Crystal record: Sr6NiPt (P312)

Sr6NiPt was modelled from Sr3Pt (P6322) by replacing 50% of the Pt by Ni in an ordered pattern.

r2SCAN: meta-GGA DFT, gave the structure
HSE06: hybrid DFT, relaxed for itself
PBEsol: plane-wave DFT, relaxed for itself
SevenNet-l3i5: machine-learned potential, relaxed for itself

Computing times, on virtual CPUs of a shared AMD EPYC server
Method | k-points | One run
r2SCAN | 6×6×5 | 79 s on 1 CPU
PBEsol | 6×6×5 | 44 s on 1 CPU
r2SCAN+rVV10 | 6×6×5 | 49 s on 1 CPU
HSE06 | 5×5×4 | 49 s on 6 CPUs
SevenNet-l3i5 | n/a | under 1 s on 1 CPU
PBEsol+DMFT (w2dynamics) | 6×6×6 | not given
One run is the wall time to compute the 8-atom cell from scratch, at fixed geometry with those k-points, plus any analysis of its bands, orbitals and charges, which differs between methods. DMFT's k-points and times are for primitive cells, which can have fewer atoms, and one run covers its bands and all the iterations of its loop.

The properties listed below are for a state with no moment on Ni. HSE06 tends to make a metal's bands too wide and its moments too large, so a GGA is often nearer to measurement. The density of states is a broadened average over interpolated bands, and can be 20% or more from the value at the Fermi level itself. A review of the runs doubts the density of states, as the average over energy may be far from the value at the Fermi level itself, and can even change the other way.

Formation energy (eV/atom): r2SCAN gives −0.267, HSE06 gives −0.279, PBEsol gives −0.240, SevenNet-l3i5 gives −0.274
Volume per atom (Å³): r2SCAN gives 41.84, HSE06 gives 42.22, PBEsol gives 39.58, SevenNet-l3i5 gives 43.06
Bulk modulus (GPa): r2SCAN gives 20, HSE06 gives 19, PBEsol gives 21, SevenNet-l3i5 gives 15
Density of states within 0.4 eV of E_F (states/eV per atom): r2SCAN gives 0.65, HSE06 gives 0.55, PBEsol gives 0.63
Shear modulus (GPa): r2SCAN gives 12, HSE06 gives 12, PBEsol gives 12, SevenNet-l3i5 gives 7
Debye temperature from elasticity (K): r2SCAN gives 165, HSE06 gives 165, PBEsol gives 168, SevenNet-l3i5 gives 128

It has no band gap in r2SCAN. It has none in HSE06 either. Dynamical mean-field theory (PBEsol+DMFT in w2dynamics; U = 8.5 eV and J = 0.93 eV on Ni d) describes the paramagnet at 600 K. Such results depend on U and J. The paramagnet is a Fermi liquid. It has a mass enhancement of 1.0 and no large unscreened d moment.

At 0 K, PBEsol finds no imaginary vibration at the zone centre.

data_Sr6NiPt
_symmetry_space_group_name_H-M 'P312'
_symmetry_Int_Tables_number 149
_cell_length_a 7.388
_cell_length_b 7.388
_cell_length_c 7.081
_cell_angle_alpha 90
_cell_angle_beta 90
_cell_angle_gamma 120
loop_
_atom_site_label
_atom_site_fract_x
_atom_site_fract_y
_atom_site_fract_z
Sr1 0.0011 0.3456 0.2513
Ni1 0.3333 0.6667 0.5
Pt1 0.6667 0.3333 0